Magnetic moments of Na2Cr2O3F2 (C2/m)

The starting structure is that of K2Al2O3F2 (C2/m), with Al replaced by Cr, and K replaced by Na.

VASP relaxed the atoms and the lattice in PBE+U, with PBE PAW potentials (O, F, Na_pv, Cr_pv), a 520 eV cutoff, Gaussian smearing of 0.05 eV, U = 3.7 eV on Cr d and 4×4×4 k-points along the computed cell's own vectors. r2SCAN was run once at that geometry, with no U, from the same starting spins. Its potential for Cr has the 3p shell in the core. The spins are collinear and spin–orbit coupling is left out, so no moment has an orbital part. An atom's moment is the part within a sphere round it, so the atoms' moments needn't add up to the cell's. In a test, such moments on V to Ni lay typically 0.2 to 0.4 μB from measured ordered moments. In a test, a search of spin orders like the one below ended with antiparallel spins for three in four known antiferromagnets, and with parallel ones for seven in eight ferromagnets.

Computing times, on virtual CPUs of a shared Intel Xeon server
Method | k-points | Work | Runs | Total CPU time
PBE+U (VASP) | 4×4×4 | 1 cell of 18 atoms, relaxed | 5 | 2.1 h
r2SCAN (VASP) | 4×4×4 | 1 cell of 18 atoms, fixed geometry | 1 | 63 min
A total includes any relaxation, mostly from another method's geometry, and further runs for band edges, spin states, other properties or references, whose cells and meshes can differ.

A machine-learned potential finds that the relaxed structure, once disturbed, distorts and gains about 8 meV per atom or more. The atoms moved far, or the cell changed much in shape, as it relaxed. So its bonds may not be those of the starting structure. The PBE+U formation energy is against the pure elements, each relaxed by the same method but with no U on Cr. It includes the fitted corrections of Wang et al. (2021) that the Materials Project uses: −0.687 eV for each O, −0.462 eV for each F and −1.999 eV for each Cr. In a test on known compounds, such values lay typically 0.05 eV per atom from measured enthalpies, and over 0.18 in one case of ten. It doesn't show whether the crystal is stable against other compounds.

The crystal is monoclinic, C2/m (No. 12), with a = 10.918 Å, b = 7.784 Å, c = 5.965 Å, β = 111.6°. These and the sites are of the conventional cell, and the computed one has 18 atoms.

Element | Site | Position | Spin moment in PBE+U (μB) | Spin moment in r2SCAN (μB)
O | 4e | 1/4, 1/4, 0 | −0.02 | 0.00
O | 4i | 0.1123, 0, 0.3109 | −0.04 | −0.02
O | 4g | 0, 0.3022, 0 | −0.04 | 0.00
F | 8j | 0.1422, 0.3161, 0.5189 | 0.00 | 0.02
Na | 4i | 0.1085, 0, 0.7274 | 0.00 | 0.00
Na | 4i | 0.4330, 0, 0.2305 | 0.00 | 0.00
Cr | 8j | 0.1616, 0.2143, 0.2189 | 2.92 | 2.85

Property | Method and value
Net spin moment of the 18-atom cell | PBE+U gives 12.00 μB, r2SCAN gives 12.00 μB
Formation energy | PBE+U gives −2.260 eV/atom
Volume | PBE+U gives 13.09 Å³ per atom

In PBE+U the state given has parallel spins, and a gap at the computed k-points. Its spins started with sizes of 4 μB on Cr. The crystal was first relaxed from a start with parallel spins, and two other patterns of signs were then tried at that geometry. The first state is the one given. The nearest other had antiparallel spins that cancel, and lay within 1 meV per atom of Cr of it, above or below. So small a difference leaves the true order open. The relaxation kept the symmetry of the atoms and their starting spins. Any distortions of under 0.02 Å were then averaged out.